Relaxed structures: GaAl2InO6

Shear strain was applied to GaAl2InO6 between [1-100] and [0001]. The strain is the decrease of the right angle between them, in hundredths of a radian. Indices refer to the conventional cell of the ordered crystal (R3). Only the atoms relaxed in the strained cells.

GaAl2InO6 (R3), +0.75% shear strain between [1-100] and [0001], relaxed in r2SCAN (VASP):
10
Lattice="2.8853 -4.4616 0 -1.4678 -4.4779 2.5132 -1.4678 -4.4779 -2.5132" pbc="T T T"
O 0.024 -5.642 -1.668
O -1.626 -7.824 -1.104
O 1.725 -7.809 -0.83
Ga -0.046 -11.415 0
In -0.03 -8.544 0
Al -0.019 -4.76 0
Al -0.007 -1.995 0
O -1.486 -5.647 0.794
O 1.4 -5.634 0.873
O -0.185 -7.818 1.935

GaAl2InO6 (R3), +0.75% shear strain between [1-100] and [0001], relaxed in PBEsol (VASP):
10
Lattice="2.89 -4.4642 0 -1.4702 -4.4806 2.5173 -1.4702 -4.4806 -2.5173" pbc="T T T"
O 0.027 -5.644 -1.673
O -1.628 -7.828 -1.106
O 1.727 -7.813 -0.83
Ga -0.047 -11.428 0
In -0.03 -8.55 0
Al -0.019 -4.766 0
Al -0.007 -1.989 0
O -1.492 -5.649 0.793
O 1.403 -5.637 0.879
O -0.186 -7.823 1.937

GaAl2InO6 (R3), +1.5% shear strain between [1-100] and [0001], relaxed in r2SCAN (VASP):
10
Lattice="2.8685 -4.4507 0 -1.4845 -4.4834 2.5132 -1.4845 -4.4834 -2.5132" pbc="T T T"
O 0.002 -5.643 -1.668
O -1.656 -7.83 -1.104
O 1.696 -7.802 -0.829
Ga -0.093 -11.415 0
In -0.06 -8.543 0
Al -0.039 -4.76 0
Al -0.014 -1.995 -0.001
O -1.506 -5.652 0.794
O 1.379 -5.628 0.874
O -0.213 -7.819 1.935

GaAl2InO6 (R3), +1.5% shear strain between [1-100] and [0001], relaxed in PBEsol (VASP):
10
Lattice="2.8732 -4.4533 0 -1.4869 -4.486 2.5173 -1.4869 -4.486 -2.5173" pbc="T T T"
O 0.006 -5.645 -1.674
O -1.657 -7.834 -1.106
O 1.698 -7.805 -0.829
Ga -0.093 -11.428 0.001
In -0.06 -8.55 0
Al -0.038 -4.766 0
Al -0.014 -1.989 -0.001
O -1.512 -5.655 0.793
O 1.382 -5.63 0.88
O -0.214 -7.824 1.937

GaAl2InO6 (R3), +2.25% shear strain between [1-100] and [0001], relaxed in r2SCAN (VASP):
10
Lattice="2.8518 -4.4398 0 -1.5013 -4.4888 2.5132 -1.5013 -4.4888 -2.5132" pbc="T T T"
O -0.02 -5.644 -1.669
O -1.685 -7.837 -1.105
O 1.667 -7.794 -0.828
Ga -0.139 -11.415 0.001
In -0.09 -8.543 0
Al -0.058 -4.761 0
Al -0.021 -1.995 -0.001
O -1.526 -5.658 0.793
O 1.358 -5.621 0.874
O -0.24 -7.82 1.935

GaAl2InO6 (R3), +2.25% shear strain between [1-100] and [0001], relaxed in PBEsol (VASP):
10
Lattice="2.8564 -4.4424 0 -1.5037 -4.4915 2.5173 -1.5037 -4.4915 -2.5173" pbc="T T T"
O -0.016 -5.646 -1.675
O -1.687 -7.84 -1.107
O 1.668 -7.797 -0.828
Ga -0.14 -11.429 0.001
In -0.09 -8.55 0
Al -0.058 -4.766 -0.001
Al -0.021 -1.989 -0.001
O -1.531 -5.66 0.793
O 1.361 -5.623 0.881
O -0.242 -7.826 1.937
